Crystal record: HfCr2N (P4/nmm)

This crystal was derived from TiV2N (P4/nmm) by replacing Ti by Hf, then replacing V by Cr.

The geometry is from r2SCAN (our DFT code, 500 eV cutoff) under symmetry constraints. Values from the hybrid HSE06 (our DFT code), PBEsol (our DFT code) and the machine-learned potential MACE-MPA-0 follow a separate relaxation.

Computing times, on virtual CPUs of a shared AMD EPYC server
Method | k-points | One run
r2SCAN (our DFT code) | 12×12×4 | 75 s on 1 CPU
PBEsol (our DFT code) | 12×12×4 | 46 s on 1 CPU
r2SCAN (our DFT code, second run) | 12×12×4 | 57 s on 1 CPU
OFR2 (VASP) | 12×12×4 | not given
HSE06 (our DFT code) | 10×10×3 | 63 s on 4 CPUs
MACE-MPA-0 | n/a | under 1 s on 1 CPU
PBEsol+DMFT (w2dynamics) | 14×14×4 | not given
One run is the wall time to compute the 8-atom cell from scratch, at fixed geometry with those k-points, plus any analysis of its bands, orbitals and charges, which differs between methods. DMFT's k-points and times are for primitive cells, which can have fewer atoms, and one run covers its bands and all the iterations of its loop.

The properties listed below are for a state with no moment on Cr. HSE06 tends to make a metal's bands too wide and its moments too large, so a GGA is often nearer to measurement. The density of states is a broadened average over interpolated bands, and can be 20% or more from the value at the Fermi level itself.

Property | Method and value
Formation energy (eV/atom) | r2SCAN gives −0.716, HSE06 gives −0.258, PBEsol gives −0.825, MACE-MPA-0 gives −0.817
Volume per atom (Å³) | r2SCAN gives 11.82, HSE06 gives 11.71, PBEsol gives 11.63, MACE-MPA-0 gives 12.06
Bulk modulus (GPa) | PBEsol gives 266, MACE-MPA-0 gives 242
Density of states at E_F (states/eV per atom) | r2SCAN gives 0.48, HSE06 gives 0.30, PBEsol gives 0.53
Shear modulus (GPa) | PBEsol gives 71, MACE-MPA-0 gives 97
Highest phonon at Γ (cm⁻¹) | r2SCAN gives 576, HSE06 gives 590, PBEsol gives 590, MACE-MPA-0 gives 563

It has no band gap in r2SCAN, and the states at the Fermi level are mainly Cr d. It has none in HSE06 either. Dynamical mean-field theory (PBEsol+DMFT in w2dynamics; U = 5.7 eV and J = 0.7 eV on Cr d; a static U of 6 eV on N p) describes the paramagnet at 600 K. Such results depend on U and J, and some true Mott insulators stay metals. The paramagnet is a Fermi liquid. It has a mass enhancement of 1.4 and no large unscreened d moment.

At 0 K, r2SCAN finds no imaginary vibration at the zone centre.

{"space_group": "P4/nmm (No. 129, origin choice 1)", "abc_angstrom": [3.051, 3.051, 10.163], "angles": [90, 90, 90], "sites": [["N", "2c", 0, 0.5, 0.1031], ["Hf", "2c", 0.5, 0, 0.1263], ["Cr", "2c", 0.5, 0, 0.4252], ["Cr", "2c", 0, 0.5, 0.3111]]}